Relaxed structures: NbNi3Se4

In NbNi3Se4, one Ni atom in 12 was replaced by Cu or Pt. All runs used one cell of 32 atoms, in which the atoms and the lattice relaxed.

NbNi3Se4 (P-43m), spin-polarized, relaxed in r2SCAN:
{"group": "P-43m", "cell": {"a": 5.518}, "sites": [["Nb", "1b", 0.5, 0.5, 0.5], ["Ni", "3c", 0, 0.5, 0.5], ["Se", "4e", 0.244, 0.244, 0.756]]}

NbNi3Se4 (P-43m), spin-polarized, relaxed in PBEsol:
{"group": "P-43m", "cell": {"a": 5.387}, "sites": [["Nb", "1b", 0.5, 0.5, 0.5], ["Ni", "3c", 0, 0.5, 0.5], ["Se", "4e", 0.2371, 0.2371, 0.7629]]}

NbNi3Se4 (P-43m), spin-polarized, relaxed in r2SCAN+rVV10:
{"group": "P-43m", "cell": {"a": 5.472}, "sites": [["Nb", "1b", 0.5, 0.5, 0.5], ["Ni", "3c", 0, 0.5, 0.5], ["Se", "4e", 0.2415, 0.2415, 0.7585]]}

Cu substituting for Ni in NbNi3Se4 (P-43m), 1 in 12, spin-polarized, relaxed in r2SCAN:
{"group": "I-42m", "cell": {"a": 11.042, "c": 11.092}, "sites": [["Cu", "2b", 0, 0, 0.5], ["Nb", "4d", 0, 0.5, 0.25], ["Nb", "4e", 0, 0, 0.2492], ["Ni", "2a", 0, 0, 0], ["Ni", "4c", 0, 0.5, 0], ["Ni", "16j", 0.0003, 0.2504, 0.7526], ["Se", "8i", 0.1275, 0.1275, 0.1211], ["Se", "8i", 0.1301, 0.1301, 0.6271], ["Se", "16j", 0.1265, 0.3714, 0.378]]}

Cu substituting for Ni in NbNi3Se4 (P-43m), 1 in 12, spin-polarized, relaxed in PBEsol:
{"group": "I-42m", "cell": {"a": 10.777, "c": 10.876}, "sites": [["Cu", "2b", 0, 0, 0.5], ["Nb", "4d", 0, 0.5, 0.25], ["Nb", "4e", 0, 0, 0.2489], ["Ni", "2a", 0, 0, 0], ["Ni", "4c", 0, 0.5, 0], ["Ni", "16j", 0.0003, 0.2509, 0.2472], ["Se", "8i", 0.1307, 0.1307, 0.1179], ["Se", "8i", 0.1338, 0.1338, 0.6253], ["Se", "16j", 0.1293, 0.368, 0.3818]]}

Cu substituting for Ni in NbNi3Se4 (P-43m), 1 in 12, spin-polarized, relaxed in r2SCAN+rVV10:
{"group": "I-42m", "cell": {"a": 10.943, "c": 10.987}, "sites": [["Cu", "2b", 0, 0, 0.5], ["Nb", "4d", 0, 0.5, 0.25], ["Nb", "4e", 0, 0, 0.2491], ["Ni", "2a", 0, 0, 0], ["Ni", "4c", 0, 0.5, 0], ["Ni", "16j", 0.0002, 0.2503, 0.7525], ["Se", "8i", 0.129, 0.129, 0.1197], ["Se", "8i", 0.1314, 0.1314, 0.6257], ["Se", "16j", 0.1279, 0.37, 0.3794]]}

Pt substituting for Ni in NbNi3Se4 (P-43m), 1 in 12, spin-polarized, relaxed in r2SCAN:
{"group": "I-42m", "cell": {"a": 11.053, "c": 11.129}, "sites": [["Nb", "4d", 0, 0.5, 0.25], ["Nb", "4e", 0, 0, 0.2483], ["Ni", "2a", 0, 0, 0], ["Ni", "4c", 0, 0.5, 0], ["Ni", "16j", 0.0012, 0.2512, 0.7547], ["Pt", "2b", 0, 0, 0.5], ["Se", "8i", 0.1279, 0.1279, 0.1209], ["Se", "8i", 0.1324, 0.1324, 0.6318], ["Se", "16j", 0.1251, 0.3705, 0.3781]]}

Pt substituting for Ni in NbNi3Se4 (P-43m), 1 in 12, spin-polarized, relaxed in PBEsol:
{"group": "I-42m", "cell": {"a": 10.805, "c": 10.869}, "sites": [["Nb", "4d", 0, 0.5, 0.25], ["Nb", "4e", 0, 0, 0.246], ["Ni", "2a", 0, 0, 0], ["Ni", "4c", 0, 0.5, 0], ["Ni", "16j", 0.0007, 0.2512, 0.756], ["Pt", "2b", 0, 0, 0.5], ["Se", "8i", 0.1317, 0.1317, 0.1165], ["Se", "8i", 0.1361, 0.1361, 0.6311], ["Se", "16j", 0.1279, 0.3665, 0.3811]]}

Pt substituting for Ni in NbNi3Se4 (P-43m), 1 in 12, spin-polarized, relaxed in r2SCAN+rVV10:
{"group": "I-42m", "cell": {"a": 10.951, "c": 11.029}, "sites": [["Nb", "4d", 0, 0.5, 0.25], ["Nb", "4e", 0, 0, 0.2481], ["Ni", "2a", 0, 0, 0], ["Ni", "4c", 0, 0.5, 0], ["Ni", "16j", 0.0013, 0.2512, 0.755], ["Pt", "2b", 0, 0, 0.5], ["Se", "8i", 0.1294, 0.1294, 0.1193], ["Se", "8i", 0.1341, 0.1341, 0.6306], ["Se", "16j", 0.1263, 0.3688, 0.3795]]}
